Relaxed structures: Ge2Si7C

The amount of Sn in Ge2Si7C was varied, by putting it in place of one Ge atom (next to 2 C and 2 Si) in cells of 50 and 20 atoms. In each cell the atoms and the lattice relaxed.

Ge2Si7C (Imm2), relaxed in AM05 (VASP):
{"group": "Imm2", "cell": {"a": 3.71, "b": 3.757, "c": 26.493}, "sites": [["C", "2a", 0, 0, 0.9544], ["Ge", "2a", 0, 0, 0.7518], ["Ge", "2b", 0, 0.5, 0.9136], ["Si", "2a", 0, 0, 0.145], ["Si", "2a", 0, 0, 0.3581], ["Si", "2a", 0, 0, 0.5406], ["Si", "2b", 0, 0.5, 0.093], ["Si", "2b", 0, 0.5, 0.3069], ["Si", "2b", 0, 0.5, 0.489], ["Si", "2b", 0, 0.5, 0.6976]]}

Ge2Si7C (Imm2), relaxed in GAM (VASP):
{"group": "Imm2", "cell": {"a": 3.723, "b": 3.756, "c": 26.624}, "sites": [["C", "2b", 0, 0.5, 0.9544], ["Ge", "2a", 0, 0, 0.9124], ["Ge", "2b", 0, 0.5, 0.7513], ["Si", "2a", 0, 0, 0.0937], ["Si", "2a", 0, 0, 0.3064], ["Si", "2a", 0, 0, 0.4908], ["Si", "2a", 0, 0, 0.6967], ["Si", "2b", 0, 0.5, 0.1452], ["Si", "2b", 0, 0.5, 0.357], ["Si", "2b", 0, 0.5, 0.5421]]}

Ge2Si7C (Imm2), relaxed in r2SCAN+rVV10 (our DFT code):
{"group": "Imm2", "cell": {"a": 3.709, "b": 3.747, "c": 26.463}, "sites": [["C", "2b", 0, 0.5, 0.9539], ["Ge", "2a", 0, 0, 0.9126], ["Ge", "2b", 0, 0.5, 0.7519], ["Si", "2a", 0, 0, 0.0934], ["Si", "2a", 0, 0, 0.3064], ["Si", "2a", 0, 0, 0.4892], ["Si", "2a", 0, 0, 0.6981], ["Si", "2b", 0, 0.5, 0.1456], ["Si", "2b", 0, 0.5, 0.3579], ["Si", "2b", 0, 0.5, 0.541]]}

Ge2Si7C (Imm2), relaxed in HSE06 (our DFT code):
{"group": "Imm2", "cell": {"a": 3.711, "b": 3.748, "c": 26.519}, "sites": [["C", "2a", 0, 0, 0.9537], ["Ge", "2a", 0, 0, 0.7519], ["Ge", "2b", 0, 0.5, 0.9129], ["Si", "2a", 0, 0, 0.1455], ["Si", "2a", 0, 0, 0.358], ["Si", "2a", 0, 0, 0.541], ["Si", "2b", 0, 0.5, 0.0934], ["Si", "2b", 0, 0.5, 0.3065], ["Si", "2b", 0, 0.5, 0.4892], ["Si", "2b", 0, 0.5, 0.6979]]}

Ge2Si7C (Imm2), relaxed in HISS (our DFT code):
{"group": "Imm2", "cell": {"a": 3.694, "b": 3.727, "c": 26.443}, "sites": [["C", "2a", 0, 0, 0.9533], ["Ge", "2a", 0, 0, 0.752], ["Ge", "2b", 0, 0.5, 0.9126], ["Si", "2a", 0, 0, 0.1457], ["Si", "2a", 0, 0, 0.3579], ["Si", "2a", 0, 0, 0.5411], ["Si", "2b", 0, 0.5, 0.0935], ["Si", "2b", 0, 0.5, 0.3064], ["Si", "2b", 0, 0.5, 0.4892], ["Si", "2b", 0, 0.5, 0.6982]]}

Ge2Si7C (Imm2), relaxed in LDA (CP2K):
{"group": "Imm2", "cell": {"a": 3.67, "b": 3.711, "c": 26.227}, "sites": [["C", "2b", 0, 0.5, 0.9538], ["Ge", "2a", 0, 0, 0.9128], ["Ge", "2b", 0, 0.5, 0.752], ["Si", "2a", 0, 0, 0.0933], ["Si", "2a", 0, 0, 0.3065], ["Si", "2a", 0, 0, 0.4889], ["Si", "2a", 0, 0, 0.6982], ["Si", "2b", 0, 0.5, 0.1455], ["Si", "2b", 0, 0.5, 0.3581], ["Si", "2b", 0, 0.5, 0.5408]]}

Sn substituting for Ge (next to 2 C and 2 Si) in Ge2Si7C (Imm2), 10% Sn, relaxed in r2SCAN (our DFT code):
50
Lattice="-3.7657 -7.4534 0 7.5311 -3.7266 0 1.8827 -5.59 13.2987" pbc="T T T"
Si 1.908 -9.309 0.261
Si -1.909 -5.598 0.261
Si 1.914 -5.593 0.264
Si 5.648 -5.59 0.275
Si 1.851 -1.86 0.264
C -2.019 -7.453 1.165
C 2.019 -7.453 1.165
C 5.663 -7.458 1.22
C 1.883 -3.727 1.219
C 5.633 -3.722 1.22
Ge 3.723 -11.17 2.309
Sn 0 -7.453 2.33
Ge 3.807 -7.463 2.309
Ge 3.762 -3.754 2.317
Ge 0.004 -3.699 2.317
Si 3.765 -9.317 3.772
Si 3.77 -5.612 3.773
Si 7.526 -5.568 3.773
Si -0.001 -9.435 3.872
Si 0.001 -5.472 3.872
Si 5.648 -5.59 5.149
Si -1.907 -9.332 5.174
Si 1.905 -9.33 5.175
Si 5.626 -9.303 5.175
Si 1.907 -5.574 5.174
Ge 1.899 -11.19 6.615
Ge 5.651 -11.181 6.604
Ge 1.88 -7.452 6.604
Ge 5.632 -7.444 6.615
Ge 1.883 -3.727 6.631
Si 0.009 -11.176 8.038
Si 3.775 -11.183 8.043
Si 0 -7.453 8.036
Si 3.756 -7.45 8.043
Si 7.522 -7.458 8.038
Si 3.764 -13.046 9.426
Si 0.004 -9.318 9.427
Si 3.765 -9.317 9.435
Si 7.527 -9.315 9.427
Si 3.767 -5.588 9.426
Si 1.883 -13.043 10.811
Si 5.645 -13.036 10.799
Si 1.878 -9.334 10.817
Si 5.653 -9.3 10.817
Si 1.886 -5.597 10.799
Si 5.648 -14.907 12.167
Si 1.885 -11.195 12.217
Si 5.661 -11.169 12.184
Si 1.87 -7.464 12.184
Si 5.646 -7.438 12.217

Sn substituting for Ge (next to 2 C and 2 Si) in Ge2Si7C (Imm2), 10% Sn, relaxed in PBEsol (our DFT code):
50
Lattice="-3.7606 -7.4293 0 7.5205 -3.7143 0 1.88 -5.5718 13.2652" pbc="T T T"
Si 1.907 -9.28 0.275
Si -1.907 -5.579 0.275
Si 1.913 -5.574 0.278
Si 5.64 -5.572 0.289
Si 1.847 -1.855 0.278
C -2.023 -7.43 1.156
C 2.022 -7.429 1.156
C 5.659 -7.435 1.211
C 1.88 -3.715 1.21
C 5.622 -3.708 1.211
Ge 3.712 -11.134 2.281
Sn 0 -7.429 2.304
Ge 3.807 -7.439 2.281
Ge 0.005 -3.688 2.284
Ge 3.755 -3.741 2.284
Si 3.766 -5.592 3.75
Si 7.514 -5.551 3.75
Si 3.76 -9.286 3.751
Si -0.002 -9.408 3.853
Si 0.001 -5.45 3.853
Si -1.908 -9.302 5.149
Si 1.908 -5.556 5.149
Si 5.64 -5.572 5.125
Si 1.904 -9.298 5.152
Si 5.616 -9.275 5.152
Ge 1.898 -11.153 6.597
Ge 5.644 -11.146 6.587
Ge 1.876 -7.427 6.587
Ge 5.622 -7.42 6.597
Ge 1.88 -3.715 6.613
Si 0.01 -11.138 8.019
Si 3.771 -11.146 8.027
Si 0 -7.429 8.021
Si 3.749 -7.427 8.027
Si 7.51 -7.434 8.019
Si 3.757 -13.004 9.41
Si 0.004 -9.289 9.413
Si 3.76 -9.286 9.424
Si 7.516 -9.284 9.413
Si 3.763 -5.569 9.41
Si 1.88 -13.001 10.794
Si 5.636 -12.993 10.78
Si 1.874 -9.307 10.801
Si 5.646 -9.265 10.801
Si 1.884 -5.58 10.78
Si 5.64 -14.858 12.149
Si 1.883 -11.161 12.204
Si 5.654 -11.132 12.166
Si 1.866 -7.44 12.166
Si 5.637 -7.411 12.204

Sn substituting for Ge (next to 2 C and 2 Si) in Ge2Si7C (Imm2), 10% Sn, relaxed in GAM (VASP):
50
Lattice="-3.7677 -7.4675 0 7.5349 -3.7336 0 1.8836 -5.6005 13.3519" pbc="T T T"
Si 1.908 -9.323 0.223
Si -1.908 -5.612 0.223
Si 1.913 -5.607 0.226
Si 5.651 -5.6 0.237
Si 1.854 -1.86 0.226
C -2.008 -7.467 1.159
C 2.008 -7.468 1.159
C 5.661 -7.472 1.212
C 1.884 -3.734 1.211
C 5.641 -3.729 1.212
Ge 3.732 -11.193 2.321
Ge 3.803 -7.475 2.321
Ge 3.765 -3.758 2.334
Ge 0.002 -3.71 2.334
Sn 0 -7.467 2.356
Si 3.767 -9.334 3.809
Si 3.772 -5.621 3.81
Si 7.531 -5.58 3.81
Si -0.001 -9.447 3.908
Si 0 -5.488 3.908
Si -1.907 -9.349 5.193
Si 1.906 -9.348 5.193
Si 5.629 -9.32 5.193
Si 1.907 -5.586 5.193
Si 5.651 -5.6 5.168
Ge 5.653 -11.202 6.646
Ge 1.881 -7.467 6.646
Ge 1.899 -11.21 6.656
Ge 5.636 -7.458 6.656
Ge 1.884 -3.734 6.671
Si 0.008 -11.198 8.104
Si 3.776 -11.204 8.109
Si 0 -7.467 8.102
Si 3.759 -7.464 8.109
Si 7.527 -7.471 8.104
Si 3.766 -13.07 9.475
Si 0.004 -9.336 9.475
Si 3.767 -9.334 9.482
Si 7.531 -9.333 9.475
Si 3.768 -5.599 9.475
Si 1.883 -13.068 10.847
Si 5.65 -13.062 10.835
Si 1.884 -5.607 10.835
Si 1.88 -9.349 10.851
Si 5.655 -9.32 10.851
Si 5.651 -14.935 12.191
Si 1.886 -11.214 12.236
Si 5.663 -11.192 12.207
Si 1.871 -7.477 12.207
Si 5.649 -7.455 12.236

Sn substituting for Ge (next to 2 C and 2 Si) in Ge2Si7C (Imm2), 10% Sn, relaxed in r2SCAN+rVV10 (our DFT code):
50
Lattice="-3.7585 -7.4389 0 7.5168 -3.7193 0 1.8791 -5.5791 13.2731" pbc="T T T"
Si 1.905 -9.291 0.263
Si -1.905 -5.586 0.263
Si 1.911 -5.582 0.267
Si 5.638 -5.579 0.278
Si 1.847 -1.857 0.267
C -2.017 -7.439 1.162
C 2.017 -7.439 1.162
C 5.654 -7.444 1.218
C 1.879 -3.719 1.217
C 5.621 -3.714 1.218
Ge 3.715 -11.148 2.302
Sn 0 -7.439 2.324
Ge 3.802 -7.449 2.302
Ge 0.004 -3.692 2.309
Ge 3.754 -3.747 2.309
Si 3.758 -9.298 3.763
Si 3.763 -5.601 3.763
Si 7.512 -5.557 3.763
Si -0.001 -9.418 3.863
Si 0.001 -5.46 3.863
Si 5.638 -5.579 5.138
Si -1.904 -9.314 5.163
Si 1.902 -9.312 5.164
Si 5.614 -9.285 5.164
Si 1.904 -5.564 5.163
Ge 1.896 -11.168 6.601
Ge 5.641 -11.16 6.59
Ge 1.876 -7.437 6.59
Ge 5.62 -7.429 6.601
Ge 1.879 -3.719 6.617
Si 0.009 -11.153 8.021
Si 3.768 -11.161 8.027
Si 0 -7.439 8.02
Si 3.748 -7.436 8.027
Si 7.507 -7.443 8.021
Si 3.756 -13.02 9.407
Si 0.004 -9.3 9.409
Si 3.758 -9.298 9.418
Si 7.513 -9.297 9.409
Si 3.76 -5.576 9.407
Si 1.879 -13.018 10.792
Si 5.634 -13.011 10.779
Si 1.874 -9.316 10.798
Si 5.642 -9.281 10.798
Si 1.882 -5.586 10.779
Si 5.637 -14.877 12.146
Si 1.882 -11.174 12.197
Si 5.651 -11.147 12.163
Si 1.866 -7.45 12.163
Si 5.635 -7.423 12.197

Sn substituting for Ge (next to 2 C and 2 Si) in Ge2Si7C (Imm2), 10% Sn, relaxed in HSE06 (our DFT code):
50
Lattice="-3.758 -7.4405 0 7.5161 -3.7204 0 1.8791 -5.5804 13.301" pbc="T T T"
Si 1.904 -9.294 0.266
Si -1.904 -5.587 0.266
Si 1.91 -5.583 0.269
Si 5.637 -5.58 0.281
Si 1.848 -1.858 0.269
C -2.012 -7.44 1.168
C 2.012 -7.441 1.168
C 5.654 -7.446 1.223
C 1.879 -3.72 1.222
C 5.62 -3.715 1.223
Ge 3.715 -11.151 2.3
Ge 3.801 -7.45 2.3
Sn 0 -7.441 2.323
Ge 0.005 -3.694 2.307
Ge 3.753 -3.747 2.307
Si 3.758 -9.301 3.768
Si 3.763 -5.602 3.768
Si 7.511 -5.559 3.768
Si -0.001 -9.417 3.866
Si 0.001 -5.464 3.866
Si 5.637 -5.58 5.145
Si -1.904 -9.316 5.17
Si 1.902 -9.314 5.172
Si 5.614 -9.288 5.172
Si 1.904 -5.565 5.17
Ge 1.896 -11.17 6.615
Ge 5.64 -11.163 6.604
Ge 1.876 -7.439 6.604
Ge 5.62 -7.431 6.615
Ge 1.879 -3.72 6.631
Si 0.009 -11.156 8.042
Si 3.768 -11.164 8.048
Si 0 -7.441 8.041
Si 3.748 -7.438 8.048
Si 7.507 -7.445 8.042
Si 3.756 -13.024 9.43
Si 0.004 -9.302 9.432
Si 3.758 -9.301 9.44
Si 7.513 -9.299 9.432
Si 3.76 -5.578 9.43
Si 1.879 -13.021 10.816
Si 5.634 -13.014 10.804
Si 1.874 -9.318 10.822
Si 5.642 -9.284 10.822
Si 1.882 -5.587 10.804
Si 5.637 -14.881 12.173
Si 1.882 -11.176 12.222
Si 5.65 -11.151 12.19
Si 1.866 -7.451 12.19
Si 5.634 -7.426 12.222

Sn substituting for Ge (next to 2 C and 2 Si) in Ge2Si7C (Imm2), 10% Sn, relaxed in HISS (our DFT code):
50
Lattice="-3.7395 -7.4098 0 7.479 -3.7049 0 1.8698 -5.5574 13.2532" pbc="T T T"
Si 1.894 -9.256 0.266
Si -1.894 -5.563 0.266
Si 1.9 -5.559 0.269
Si 5.609 -5.557 0.281
Si 1.84 -1.851 0.269
C -1.999 -7.41 1.173
C 1.999 -7.41 1.173
C 5.625 -7.415 1.227
C 1.87 -3.705 1.227
C 5.593 -3.7 1.227
Ge 3.699 -11.106 2.297
Sn 0 -7.41 2.32
Ge 3.78 -7.419 2.297
Ge 0.004 -3.679 2.305
Ge 3.735 -3.731 2.305
Si 3.74 -9.262 3.755
Si 3.744 -5.578 3.755
Si 7.475 -5.537 3.755
Si -0.001 -9.377 3.851
Si 0.001 -5.443 3.851
Si 5.609 -5.557 5.13
Si -1.893 -9.278 5.155
Si 1.892 -9.276 5.156
Si 5.587 -9.249 5.156
Si 1.893 -5.542 5.155
Ge 1.886 -11.124 6.589
Ge 5.612 -11.116 6.577
Ge 1.867 -7.408 6.577
Ge 5.593 -7.4 6.589
Ge 1.87 -3.705 6.605
Si 0.009 -11.11 8.008
Si 3.749 -11.118 8.013
Si 0 -7.41 8.005
Si 3.73 -7.407 8.013
Si 7.47 -7.414 8.008
Si 3.738 -12.969 9.392
Si 0.003 -9.264 9.392
Si 3.74 -9.262 9.4
Si 7.476 -9.261 9.392
Si 3.741 -5.555 9.392
Si 1.87 -12.967 10.775
Si 5.606 -12.961 10.763
Si 1.865 -9.278 10.779
Si 5.614 -9.247 10.779
Si 1.873 -5.564 10.763
Si 5.609 -14.82 12.128
Si 5.622 -11.105 12.144
Si 1.857 -7.42 12.144
Si 1.872 -11.128 12.175
Si 5.607 -7.396 12.175

Sn substituting for Ge (next to 2 C and 2 Si) in Ge2Si7C (Imm2), 10% Sn, relaxed in LDA (CP2K):
50
Lattice="-3.7223 -7.3566 0 7.4442 -3.678 0 1.8609 -5.5173 13.1569" pbc="T T T"
Si 1.886 -9.189 0.27
Si -1.887 -5.524 0.27
Si 1.892 -5.519 0.273
Si 5.583 -5.517 0.283
Si 1.83 -1.838 0.273
C -1.996 -7.357 1.159
C 1.995 -7.356 1.159
C 5.599 -7.361 1.21
C 1.861 -3.678 1.208
C 5.567 -3.673 1.21
Ge 3.678 -11.025 2.277
Sn 0 -7.356 2.31
Ge 3.766 -7.366 2.277
Ge 0.004 -3.652 2.281
Ge 3.718 -3.704 2.281
Si 3.722 -9.196 3.724
Si 3.728 -5.537 3.723
Si 7.438 -5.497 3.723
Si -0.001 -9.313 3.821
Si 0.001 -5.4 3.821
Si -1.887 -9.211 5.113
Si 1.884 -9.208 5.114
Si 5.559 -9.183 5.114
Si 1.887 -5.502 5.113
Si 5.583 -5.517 5.089
Ge 1.878 -11.044 6.541
Ge 5.586 -11.037 6.53
Ge 1.858 -7.355 6.53
Ge 5.566 -7.347 6.541
Ge 1.861 -3.678 6.557
Si 0.009 -11.03 7.946
Si 0 -7.356 7.946
Si 7.434 -7.361 7.946
Si 3.732 -11.037 7.953
Si 3.712 -7.354 7.953
Si 3.719 -12.877 9.326
Si 0.004 -9.198 9.328
Si 3.722 -9.196 9.337
Si 7.44 -9.193 9.328
Si 3.724 -5.514 9.326
Si 1.861 -12.874 10.7
Si 5.579 -12.867 10.687
Si 1.856 -9.214 10.706
Si 5.588 -9.177 10.706
Si 1.865 -5.524 10.687
Si 5.583 -14.713 12.045
Si 1.864 -11.051 12.096
Si 5.596 -11.024 12.061
Si 1.848 -7.367 12.061
Si 5.58 -7.34 12.096

Sn substituting for Ge (next to 2 C and 2 Si) in Ge2Si7C (Imm2), 25% Sn, relaxed in r2SCAN (our DFT code):
20
Lattice="-3.7869 3.7443 0 -3.7869 -3.7443 0 -1.8934 -1.8721 13.3452" pbc="T T T"
Si -5.68 -1.872 0.232
Si -1.893 -1.872 0.236
C -5.572 0 1.161
C -2.002 0 1.161
Sn -3.787 -3.744 2.334
Ge -3.787 0 2.29
Si -3.789 -1.765 3.873
Si -3.785 1.765 3.873
Si -5.68 -1.872 5.222
Si -1.893 -1.872 5.213
Ge -5.652 -3.75 6.659
Ge -5.709 0.005 6.659
Si -3.787 -3.744 8.104
Si -3.787 0 8.054
Si -7.561 -1.884 9.463
Si -3.8 -1.86 9.463
Si -1.893 -1.872 10.81
Si -5.68 -1.872 10.865
Si -5.677 -3.773 12.218
Si -5.684 0.029 12.218

Sn substituting for Ge (next to 2 C and 2 Si) in Ge2Si7C (Imm2), 25% Sn, relaxed in PBEsol (our DFT code):
20
Lattice="-3.7855 3.7273 0 -3.7852 -3.7269 0 -1.8926 -1.8635 13.3097" pbc="T T T"
Si -5.678 -1.863 0.242
Si -1.893 -1.863 0.248
C -5.567 0 1.152
C -2.004 0 1.152
Sn -3.785 -3.727 2.305
Ge -3.785 0 2.252
Si -3.788 -1.749 3.853
Si -3.782 1.75 3.853
Si -5.678 -1.863 5.198
Si -1.893 -1.863 5.184
Ge -5.646 -3.734 6.643
Ge -5.71 0.008 6.643
Si -3.785 0 8.03
Si -3.785 -3.727 8.091
Si -7.553 -1.879 9.45
Si -3.802 -1.847 9.45
Si -1.893 -1.863 10.785
Si -5.678 -1.863 10.853
Si -5.674 -3.76 12.201
Si -5.682 0.034 12.201

Sn substituting for Ge (next to 2 C and 2 Si) in Ge2Si7C (Imm2), 25% Sn, relaxed in AM05 (VASP):
20
Lattice="-3.7927 3.7312 0 -3.7923 -3.7308 0 -1.8962 -1.8654 13.3352" pbc="T T T"
Si -5.689 -1.865 0.238
Si -1.896 -1.865 0.243
C -5.581 0 1.147
C -2.004 0 1.147
Sn -3.792 -3.731 2.301
Ge -3.792 0 2.255
Si -3.795 -1.755 3.863
Si -3.79 1.755 3.863
Si -5.689 -1.865 5.204
Si -1.896 -1.865 5.191
Ge -5.658 -3.738 6.659
Ge -5.719 0.007 6.659
Si -3.792 -3.731 8.114
Si -3.792 0 8.056
Si -7.569 -1.88 9.473
Si -3.809 -1.85 9.473
Si -1.896 -1.865 10.809
Si -5.689 -1.865 10.873
Si -5.685 -3.763 12.223
Si -5.693 0.032 12.223

Sn substituting for Ge (next to 2 C and 2 Si) in Ge2Si7C (Imm2), 25% Sn, relaxed in GAM (VASP):
20
Lattice="-3.7887 3.7498 0 -3.7889 -3.7501 0 -1.8944 -1.875 13.403" pbc="T T T"
Si -5.683 -1.875 0.195
Si -1.894 -1.875 0.197
C -5.585 0 1.157
C -1.992 0 1.157
Ge -3.789 0 2.303
Sn -3.789 -3.75 2.362
Si -3.79 -1.77 3.911
Si -3.787 1.769 3.911
Si -5.683 -1.875 5.24
Si -1.894 -1.875 5.235
Ge -5.658 -3.753 6.702
Ge -5.708 0.003 6.702
Si -3.789 0 8.126
Si -3.789 -3.75 8.167
Si -7.568 -1.885 9.514
Si -3.798 -1.866 9.514
Si -5.683 -1.875 10.896
Si -1.894 -1.875 10.855
Si -5.681 -3.774 12.243
Si -5.685 0.023 12.243

Sn substituting for Ge (next to 2 C and 2 Si) in Ge2Si7C (Imm2), 25% Sn, relaxed in r2SCAN+rVV10 (our DFT code):
20
Lattice="-3.7804 3.7362 0 -3.7803 -3.7361 0 -1.8901 -1.868 13.319" pbc="T T T"
Si -5.67 -1.868 0.234
Si -1.89 -1.868 0.238
C -5.562 0 1.159
C -1.999 0 1.159
Sn -3.78 -3.736 2.327
Ge -3.78 0 2.281
Si -3.783 -1.759 3.863
Si -3.778 1.759 3.863
Si -5.67 -1.868 5.211
Si -1.89 -1.868 5.2
Ge -5.641 -3.742 6.646
Ge -5.7 0.006 6.646
Si -3.78 0 8.036
Si -3.78 -3.736 8.088
Si -7.547 -1.881 9.445
Si -3.794 -1.855 9.445
Si -5.67 -1.868 10.846
Si -1.89 -1.868 10.789
Si -5.667 -3.766 12.197
Si -5.674 0.03 12.197

Sn substituting for Ge (next to 2 C and 2 Si) in Ge2Si7C (Imm2), 25% Sn, relaxed in HSE06 (our DFT code):
20
Lattice="-3.7788 3.7384 0 -3.779 -3.7386 0 -1.8895 -1.8693 13.3472" pbc="T T T"
Si -5.668 -1.869 0.238
Si -1.889 -1.869 0.242
C -5.564 0 1.16
C -1.994 0 1.16
Sn -3.779 -3.739 2.331
Ge -3.779 0 2.283
Si -3.781 -1.763 3.866
Si -3.776 1.762 3.866
Si -5.668 -1.869 5.22
Si -1.889 -1.869 5.21
Ge -5.639 -3.744 6.658
Ge -5.698 0.005 6.658
Si -3.779 -3.739 8.11
Si -3.779 0 8.058
Si -7.544 -1.882 9.467
Si -3.792 -1.856 9.467
Si -1.889 -1.869 10.815
Si -5.668 -1.869 10.87
Si -5.665 -3.767 12.223
Si -5.672 0.029 12.223

Sn substituting for Ge (next to 2 C and 2 Si) in Ge2Si7C (Imm2), 25% Sn, relaxed in HISS (our DFT code):
20
Lattice="-3.7592 3.723 0 -3.7595 -3.7233 0 -1.8798 -1.8617 13.302" pbc="T T T"
Si -5.639 -1.862 0.238
Si -1.88 -1.862 0.242
C -5.538 0 1.166
C -1.981 0 1.166
Sn -3.76 -3.723 2.33
Ge -3.759 0 2.283
Si -3.762 -1.757 3.853
Si -3.757 1.756 3.853
Si -5.639 -1.862 5.205
Si -1.88 -1.862 5.197
Ge -5.611 -3.728 6.633
Ge -5.668 0.005 6.633
Si -3.759 0 8.026
Si -3.76 -3.723 8.075
Si -7.507 -1.874 9.429
Si -3.772 -1.85 9.429
Si -5.639 -1.862 10.827
Si -1.88 -1.862 10.777
Si -5.636 -3.75 12.179
Si -5.642 0.027 12.179

Sn substituting for Ge (next to 2 C and 2 Si) in Ge2Si7C (Imm2), 25% Sn, relaxed in LDA (CP2K):
20
Lattice="-3.7434 3.6958 0 -3.7433 -3.6957 0 -1.8716 -1.8479 13.197" pbc="T T T"
Si -5.615 -1.848 0.241
Si -1.872 -1.848 0.246
C -5.51 0 1.154
C -1.977 0 1.154
Sn -3.743 -3.696 2.313
Ge -3.743 0 2.253
Si -3.746 -1.74 3.818
Si -3.741 1.74 3.818
Si -1.872 -1.848 5.147
Si -5.615 -1.848 5.159
Ge -5.585 -3.702 6.581
Ge -5.645 0.006 6.581
Si -3.743 -3.696 8.011
Si -3.743 0 7.956
Si -7.471 -1.862 9.359
Si -3.759 -1.833 9.359
Si -1.872 -1.848 10.69
Si -5.615 -1.848 10.751
Si -5.611 -3.726 12.091
Si -5.619 0.031 12.091
